Relaxed structures from a DFT study of 3C-SiC (F-43m) with Ga on 3.7% of the Si sites (1.8×10²¹ cm⁻³); periodic array of neutral dopants, at the undoped r2SCAN lattice

They can include metastable forms, forms that only their symmetry keeps from distorting, and reference structures, such as a clean host or a free molecule. Many lattices were held, and may come from another functional.

A doped cell (GaSi26C27, net moment 0.2 μB), relaxed in r2SCAN on the undoped crystal's lattice:
{"group": "F-43m", "cell": {"a": 13.07}, "sites": [["C", "4c", 0.25, 0.25, 0.25], ["C", "16e", 0.0833, 0.0833, 0.5833], ["C", "16e", 0.088, 0.088, 0.912], ["C", "24g", 0.0833, 0.25, 0.75], ["C", "48h", "1/12", "1/12", 0.2499], ["Ga", "4a", 0, 0, 0], ["Si", "16e", "1/6", "1/6", "1/3"], ["Si", "16e", 0.1667, 0.1667, 0.6667], ["Si", "24f", 0, 0, 0.3332], ["Si", "48h", 0.0005, 0.1668, 0.8332]]}
